Relaxed structures: Ni2SbTe2

Films of Ni2SbTe2 with (11-20) faces were cut to different thicknesses. Each has the bulk's composition, and bare surfaces. The in-plane lattice was held at the bulk's, and all atoms relaxed.

Ni2SbTe2 (P63/mmc), relaxed in PBE (VASP):
{"group": "P6_3/mmc", "cell": {"a": 3.938, "c": 16.028}, "sites": [["Ni", "4e", 0, 0, 0.1671], ["Sb", "2c", "1/3", "2/3", 0.25], ["Te", "4f", "1/3", "2/3", 0.5913]]}

The (11-20) surface of Ni2SbTe2 (P63/mmc), 3.9 Å film, relaxed in PBE (VASP):
20
Lattice="16.0283 0 0 0 6.8212 0 0 0 14.9476" pbc="T T F"
Sb 12.021 1.705 6.209
Sb 4.007 5.116 6.209
Te 1.158 1.705 6.608
Te 6.856 1.705 6.608
Te 9.172 5.116 6.608
Te 14.87 5.116 6.608
Ni 2.708 0 7.474
Ni 5.306 0 7.474
Ni 10.723 0 7.474
Ni 13.32 0 7.474
Ni 2.708 3.411 7.474
Ni 5.306 3.411 7.474
Ni 10.723 3.411 7.474
Ni 13.32 3.411 7.474
Te 9.172 1.705 8.34
Te 14.87 1.705 8.34
Te 1.158 5.116 8.34
Te 6.856 5.116 8.34
Sb 4.007 1.705 8.739
Sb 12.021 5.116 8.739

The (11-20) surface of Ni2SbTe2 (P63/mmc), 5.8 Å film, relaxed in PBE (VASP):
30
Lattice="16.0283 0 0 0 6.8212 0 0 0 16.8952" pbc="T T F"
Te 1.604 1.333 6.382
Te 6.41 1.333 6.382
Te 9.618 5.488 6.382
Te 14.425 5.488 6.382
Sb 12.021 1.005 6.527
Sb 4.007 5.816 6.527
Ni 10.74 3.304 6.787
Ni 13.303 3.304 6.787
Ni 2.726 3.518 6.787
Ni 5.288 3.518 6.787
Ni 2.613 0.031 8.448
Ni 5.401 0.031 8.448
Te 9.272 2.116 8.448
Te 14.77 2.116 8.448
Sb 4.007 2.178 8.448
Sb 12.021 4.643 8.448
Te 1.258 4.705 8.448
Te 6.756 4.705 8.448
Ni 10.627 6.79 8.448
Ni 13.415 6.79 8.448
Ni 10.74 3.304 10.108
Ni 13.303 3.304 10.108
Ni 2.726 3.518 10.108
Ni 5.288 3.518 10.108
Sb 12.021 1.005 10.368
Sb 4.007 5.816 10.368
Te 1.604 1.333 10.513
Te 6.41 1.333 10.513
Te 9.618 5.488 10.513
Te 14.425 5.488 10.513

The (11-20) surface of Ni2SbTe2 (P63/mmc), 7.8 Å film, relaxed in PBE (VASP):
40
Lattice="16.0283 0 0 0 6.8212 0 0 0 18.8428" pbc="T T F"
Sb 12.021 1.024 6.478
Te 1.515 1.419 6.506
Te 6.499 1.419 6.506
Te 9.53 5.402 6.506
Te 14.513 5.402 6.506
Sb 4.007 5.797 6.478
Ni 10.776 3.3 6.789
Ni 13.266 3.3 6.789
Ni 2.762 3.521 6.789
Ni 5.252 3.521 6.789
Ni 2.641 0.109 8.421
Ni 5.373 0.109 8.421
Te 9.35 2.087 8.403
Te 14.692 2.087 8.403
Te 1.336 4.734 8.403
Te 6.678 4.734 8.403
Ni 10.655 6.713 8.421
Ni 13.387 6.713 8.421
Sb 4.007 2.297 8.579
Sb 12.021 4.524 8.579
Sb 12.021 1.114 10.264
Sb 4.007 5.707 10.264
Te 1.336 1.323 10.44
Te 6.678 1.323 10.44
Ni 10.655 3.302 10.422
Ni 13.387 3.302 10.422
Ni 2.641 3.519 10.422
Ni 5.373 3.519 10.422
Te 9.35 5.498 10.44
Te 14.692 5.498 10.44
Ni 2.762 0.111 12.054
Ni 5.252 0.111 12.054
Ni 10.776 6.711 12.054
Ni 13.266 6.711 12.054
Te 9.53 1.991 12.337
Te 14.513 1.991 12.337
Te 1.515 4.83 12.337
Te 6.499 4.83 12.337
Sb 4.007 2.386 12.365
Sb 12.021 4.435 12.365
